Relaxed structures: ZrWS4

In ZrWS4, one Zr atom in 4 was replaced by V or In. All runs used one cell of 24 atoms, in which the atoms and the lattice relaxed.

V substituting for Zr in ZrWS4 (P-6m2), 1 in 4, spin-polarized, relaxed in PBE+D3(BJ) (VASP):
{"group": "P-6m2", "cell": {"a": 6.572, "c": 12.012}, "sites": [["S", "2g", 0, 0, 0.373], ["S", "2h", "1/3", "2/3", 0.1396], ["S", "6n", 0.3132, 0.1566, 0.1306], ["S", "6n", 0.5001, 0.0002, 0.3729], ["V", "1a", 0, 0, 0], ["W", "1d", "1/3", "2/3", 0.5], ["W", "3k", 0.3333, "1/6", 0.5], ["Zr", "3j", 0.0035, 0.5018, 0]]}

In substituting for Zr in ZrWS4 (P-6m2), 1 in 4, relaxed in PBE+D3(BJ) (VASP):
{"group": "P-6m2", "cell": {"a": 6.639, "c": 12.118}, "sites": [["In", "1a", 0, 0, 0], ["S", "2g", 0, 0, 0.3749], ["S", "2h", "1/3", "2/3", 0.1352], ["S", "6n", 0.0002, 0.5001, 0.3749], ["S", "6n", 0.3457, 0.1728, 0.1388], ["W", "1d", "1/3", "2/3", 0.5], ["W", "3k", 0.3334, 0.1667, 0.5], ["Zr", "3j", 0.0008, 0.5004, 0]]}
